Fr3RbNa2BiAs (P3m1)

This crystal was built from Cs3RbK2Bi2 (P3m1) by making a 1 + 1 superlattice of Bi and As (0001) planes, then replacing K by Na, then replacing Cs by Fr.

We optimised the atoms and lattice with plane-wave r2SCAN in VASP, keeping the symmetry. For comparison we relaxed it with PBEsol (VASP) and the machine-learned potential PET-MAD-S 1.6.

Computing times, on virtual CPUs of a shared Intel Xeon server
Method | k-points | One run
r2SCAN (VASP) | 8×8×3 | 4.9 min on 4 CPUs
PBEsol (VASP) | 8×8×3 | 6 min on 1 CPU
HSE06 (VASP) | 8×8×4 | 47 min on 16 CPUs
HSE12s (VASP) | 4×4×2 | 9 min on 16 CPUs
PET-MAD-S 1.6 | n/a | under 1 s on 1 CPU
One run is the wall time to compute the 8-atom cell from scratch, at fixed geometry with those k-points, plus any analysis of its bands, orbitals and charges, which differs between methods. HSE06 (VASP) takes its exact exchange from every second k-point along each axis.

Spin-orbit coupling is left out of the properties listed below, though the crystal holds Bi.

data_Fr3RbNa2BiAs
_symmetry_space_group_name_H-M 'P3m1'
_symmetry_Int_Tables_number 156
_cell_length_a 5.612
_cell_length_b 5.612
_cell_length_c 13.496
_cell_angle_alpha 90
_cell_angle_beta 90
_cell_angle_gamma 120
loop_
_atom_site_label
_atom_site_fract_x
_atom_site_fract_y
_atom_site_fract_z
Na1 0.3333 0.6667 0.1574
Na2 0.3333 0.6667 0.6853
Rb1 0.6667 0.3333 0.8157
Fr1 0 0 0.9912
Fr2 0 0 0.3243
Fr3 0.6667 0.3333 0.528
As1 0 0 0.685
Bi1 0.6667 0.3333 0.1583

At 0 K, PET-MAD-S 1.6 finds no imaginary vibration in a supercell of 32 atoms.

Property | Method and value
Band gap (eV) | r2SCAN gives 0.14, PBEsol gives 0.00
Formation energy (eV/atom) | r2SCAN gives −0.433, PBEsol gives −0.305, PET-MAD-S 1.6 gives −0.426
Volume per atom (Å³) | r2SCAN gives 46.02, PBEsol gives 43.85, PET-MAD-S 1.6 gives 45.77
Bulk modulus (GPa) | PET-MAD-S 1.6 gives 11

The r2SCAN gap is so narrow that the bands may be crossed or inverted. OFR2 in the program VASP has no result, as its relaxation didn't settle in 14 steps.